Relaxed structures: SnSiO4

In SnSiO4, every Sn atom was replaced by Ge or Hf. Each began in the structure of SnSiO4, and the atoms and the lattice relaxed within its symmetry.

SnSiO4 (Ima2), unstable to distortion according to a learned potential, relaxed in PBE (Quantum ESPRESSO):
{"group": "Ima2", "cell": {"a": 5.57, "b": 9.522, "c": 10.84}, "sites": [["O", "4a", 0, 0, 0.2096], ["O", "4a", 0, 0, 0.842], ["O", "4b", 0.25, 0.681, 0.4756], ["O", "4b", 0.25, 0.6942, 0.2274], ["Si", "4b", 0.25, 0.5915, 0.3462], ["Sn", "4b", 0.25, 0.6234, 0.6491]]}

SnSiO4 (Ima2), unstable to distortion according to a learned potential, relaxed in LDA (VASP):
{"group": "Ima2", "cell": {"a": 5.51, "b": 9.418, "c": 10.758}, "sites": [["O", "4a", 0, 0, 0.3427], ["O", "4a", 0, 0, 0.7066], ["O", "4b", 0.25, 0.1812, 0.4763], ["O", "4b", 0.25, 0.1957, 0.2288], ["Si", "4b", 0.25, 0.0919, 0.3469], ["Sn", "4b", 0.25, 0.1238, 0.6488]]}

GeSiO4 (Ima2), unstable to distortion according to a learned potential, relaxed in LDA (SIESTA):
{"group": "Ima2", "cell": {"a": 5.376, "b": 9.083, "c": 10.036}, "sites": [["Ge", "4b", 0.25, 0.1013, 0.657], ["O", "4a", 0, 0, 0.3099], ["O", "4a", 0, 0, 0.7171], ["O", "4b", 0.25, 0.1539, 0.4907], ["O", "4b", 0.25, 0.2307, 0.2374], ["Si", "4b", 0.25, 0.0943, 0.338]]}

HfSiO4 (Ima2), unstable to distortion according to a learned potential, relaxed in LDA (VASP):
{"group": "Ima2", "cell": {"a": 5.526, "b": 10.007, "c": 10.657}, "sites": [["Hf", "4b", 0.25, 0.1171, 0.663], ["O", "4a", 0, 0, 0.3066], ["O", "4a", 0, 0, 0.7154], ["O", "4b", 0.25, 0.1235, 0.4824], ["O", "4b", 0.25, 0.2123, 0.2472], ["Si", "4b", 0.25, 0.0814, 0.3354]]}

GeSiO4 (Ima2), held on the lattice of SnSiO4, relaxed in PBE (Quantum ESPRESSO):
{"group": "Ima2", "cell": {"a": 5.57, "b": 9.523, "c": 10.839}, "sites": [["Ge", "4b", 0.25, 0.1078, 0.6527], ["O", "4a", 0, 0, 0.3218], ["O", "4a", 0, 0, 0.6934], ["O", "4b", 0.25, 0.1504, 0.4909], ["O", "4b", 0.25, 0.2338, 0.2472], ["Si", "4b", 0.25, 0.0954, 0.344]]}

GeSiO4 (Ima2), held on the lattice of SnSiO4, relaxed in LDA (VASP):
{"group": "Ima2", "cell": {"a": 5.51, "b": 9.411, "c": 10.764}, "sites": [["Ge", "4b", 0.25, 0.109, 0.6524], ["O", "4a", 0, 0, 0.3227], ["O", "4a", 0, 0, 0.693], ["O", "4b", 0.25, 0.1506, 0.4904], ["O", "4b", 0.25, 0.233, 0.2473], ["Si", "4b", 0.25, 0.0954, 0.3442]]}
